Relaxed structures: TaV2

In TaV2, every V atom was replaced by Be or Nb. Each began in the structure of TaV2, and the atoms and the lattice relaxed within its symmetry.

TaV2 (Fd-3m), relaxed in AM05 (Quantum ESPRESSO):
{"group": "Fd-3m", "origin": 2, "cell": {"a": 7.047}, "sites": [["Ta", "8b", 0.125, 0.125, 0.625], ["V", "16c", 0, 0, 0]]}

TaBe2 (Fd-3m), relaxed in AM05 (Quantum ESPRESSO):
{"group": "Fd-3m", "origin": 2, "cell": {"a": 6.48}, "sites": [["Be", "16c", 0, 0, 0], ["Ta", "8b", 0.125, 0.125, 0.625]]}

TaNb2 (Fd-3m), relaxed in AM05 (Quantum ESPRESSO):
{"group": "Fd-3m", "origin": 2, "cell": {"a": 7.567}, "sites": [["Nb", "16c", 0, 0, 0], ["Ta", "8b", 0.125, 0.125, 0.625]]}

TaNb2 (Fd-3m), relaxed in r2SCAN (our DFT code):
{"group": "Fd-3m", "origin": 2, "cell": {"a": 7.629}, "sites": [["Nb", "16c", 0, 0, 0], ["Ta", "8b", 0.125, 0.125, 0.625]]}

TaNb2 (Fd-3m), held on the lattice of TaV2, relaxed in PBEsol (our DFT code):
{"group": "Fd-3m", "origin": 2, "cell": {"a": 7.05}, "sites": [["Nb", "16c", 0, 0, 0], ["Ta", "8b", 0.125, 0.125, 0.625]]}

TaNb2 (Fd-3m), held on the lattice of TaV2, relaxed in AM05 (Quantum ESPRESSO):
{"group": "Fd-3m", "origin": 2, "cell": {"a": 7.047}, "sites": [["Nb", "16c", 0, 0, 0], ["Ta", "8b", 0.125, 0.125, 0.625]]}

TaNb2 (Fd-3m), held on the lattice of TaV2, relaxed in r2SCAN (our DFT code):
{"group": "Fd-3m", "origin": 2, "cell": {"a": 7.1}, "sites": [["Nb", "16c", 0, 0, 0], ["Ta", "8b", 0.125, 0.125, 0.625]]}
